Relaxed structures: LiPF6

One point defect at a time was put into strained LiPF6: F vacancy; P vacancy; Li interstitial. The perfect cell has 32 atoms. Its lattice was held, and the atoms relaxed.

LiPF6 (R-3), under +3% of biaxial strain in the (0001) plane (on the ordered crystal's own axes), relaxed in PBEsol+D3 (SIESTA):
{"group": "R-3", "cell": {"a": 5.219, "c": 11.867}, "sites": [["F", "18f", 0.0474, 0.5936, 0.7459], ["Li", "3b", 0, 0, 0.5], ["P", "3a", 0, 0, 0]]}

A neutral F vacancy in LiPF6 (R-3), under +3% of biaxial strain in the (0001) plane (on the ordered crystal's own axes), 32-atom cell, spin-polarized, relaxed in PBE (VASP):
31
Lattice="0 6.0264 4.2023 -5.219 3.0132 -4.2023 -5.219 -3.0132 4.2023" pbc="T T T"
F -4.274 0.857 -1.029
F -3.874 4.908 -0.983
F -7.45 3.15 -0.905
P -0.019 0.018 -0.007
P -7.807 4.503 0.038
F -9.169 -0.352 0.94
F -3.932 -0.393 0.88
F -5.465 1.349 0.895
F -0.351 1.308 0.941
F -2.886 5.889 0.857
F -6.199 8.119 0.928
F -8.86 3.574 0.969
F -3.642 3.696 0.967
Li -7.844 -1.494 2.087
Li -2.613 -1.502 2.106
Li -0.006 3.017 2.111
Li -5.074 2.896 2.232
F -3.815 1.867 3.235
F -6.82 2.357 3.201
F -10.125 4.754 3.247
F -1.307 6.414 3.248
F -4.277 -2.056 3.261
F -7.568 0.16 3.316
F -1.526 2.421 3.315
F -5.011 4.684 3.258
F -6.538 6.419 3.281
P -7.838 1.518 4.188
P -5.235 6.029 4.183
F -6.583 1.138 5.158
F -2.937 2.845 5.183
F -6.194 5.172 5.191

A neutral Li interstitial in LiPF6 (R-3), under +3% of biaxial strain in the (0001) plane (on the ordered crystal's own axes), 32-atom cell, spin-polarized, relaxed in PBE (VASP):
{"group": "R3", "cell": {"a": 10.438, "c": 12.607}, "sites": [["F", "9b", 0.0242, 0.3072, 0.2635], ["F", "9b", 0.0322, 0.809, 0.2528], ["F", "9b", 0.042, 0.879, 0.9117], ["F", "9b", 0.0522, 0.682, 0.396], ["F", "9b", 0.0669, 0.2018, 0.4098], ["F", "9b", 0.148, 0.0371, 0.0845], ["F", "9b", 0.152, 0.4559, 0.4064], ["F", "9b", 0.1906, 0.1319, 0.5827], ["Li", "3a", 0, 0, 0.4908], ["Li", "3a", 0, 0, 0.8114], ["Li", "9b", 0.169, 0.8264, 0.848], ["P", "3a", 0, 0, 0.0135], ["P", "9b", 0.1669, 0.8284, 0.3297]]}

A neutral Li interstitial in LiPF6 (R-3), under +3% of biaxial strain in the (0001) plane (on the ordered crystal's own axes), 32-atom cell, spin-polarized, relaxed in PBEsol+D3 (SIESTA):
{"group": "R3", "cell": {"a": 10.438, "c": 11.867}, "sites": [["F", "9b", 0.015, 0.3754, 0.925], ["F", "9b", 0.0338, 0.8732, 0.9142], ["F", "9b", 0.0382, 0.8085, 0.2458], ["F", "9b", 0.0539, 0.683, 0.4004], ["F", "9b", 0.0641, 0.2055, 0.4117], ["F", "9b", 0.1485, 0.0306, 0.0925], ["F", "9b", 0.1536, 0.4611, 0.4124], ["F", "9b", 0.1825, 0.1289, 0.5802], ["Li", "3a", 0, 0, 0.4822], ["Li", "3a", 0, 0, 0.8018], ["Li", "9b", 0.1689, 0.8296, 0.8465], ["P", "3a", 0, 0, 0.0151], ["P", "9b", 0.171, 0.8274, 0.3287]]}
